Relaxed structures: Co2NiGe

Films of Co2NiGe with (110) faces were cut to different thicknesses. Each has the bulk's composition, and bare surfaces. Indices refer to the conventional cell of the ordered crystal (Fm-3m). The in-plane lattice was held at the bulk's, and all atoms relaxed.

Co2NiGe (Fm-3m), spin-polarized, relaxed in PBEsol (GPAW):
{"group": "Fm-3m", "cell": {"a": 5.605}, "sites": [["Co", "8c", 0.25, 0.25, 0.25], ["Ge", "4b", 0, 0, 0.5], ["Ni", "4a", 0, 0, 0]]}

The (110) surface of Co2NiGe (Fm-3m), 4.0 Å film, spin-polarized, relaxed in PBEsol (GPAW):
8
Lattice="3.9635 0 0 0 5.6052 0 0 0 14.9763" pbc="T T F"
Ge 1.982 0 6.315
Ni 1.982 2.803 6.417
Co 0 1.412 6.658
Co 0 4.193 6.658
Co 1.982 1.391 8.319
Co 1.982 4.215 8.319
Ni 0 0 8.559
Ge 0 2.803 8.661

The (110) surface of Co2NiGe (Fm-3m), 5.9 Å film, spin-polarized, relaxed in PBEsol (GPAW):
12
Lattice="3.9635 0 0 0 5.6052 0 0 0 16.9526" pbc="T T F"
Ge 1.982 0 6.395
Ni 1.982 2.803 6.5
Co 0 1.405 6.588
Co 0 4.2 6.588
Ni 0 0 8.476
Co 1.982 1.363 8.476
Ge 0 2.803 8.476
Co 1.982 4.242 8.476
Co 0 1.405 10.365
Co 0 4.2 10.365
Ni 1.982 2.803 10.452
Ge 1.982 0 10.558

The (110) surface of Co2NiGe (Fm-3m), 7.9 Å film, spin-polarized, relaxed in PBEsol (GPAW):
16
Lattice="3.9635 0 0 0 5.6052 0 0 0 18.9288" pbc="T T F"
Ge 1.982 0 6.346
Ni 1.982 2.803 6.432
Co 0 1.401 6.626
Co 0 4.204 6.626
Co 1.982 1.391 8.395
Co 1.982 4.214 8.395
Ni 0 0 8.538
Ge 0 2.803 8.558
Ge 1.982 0 10.371
Ni 1.982 2.803 10.391
Co 0 1.412 10.534
Co 0 4.193 10.534
Co 1.982 1.401 12.303
Co 1.982 4.204 12.303
Ni 0 0 12.497
Ge 0 2.803 12.583
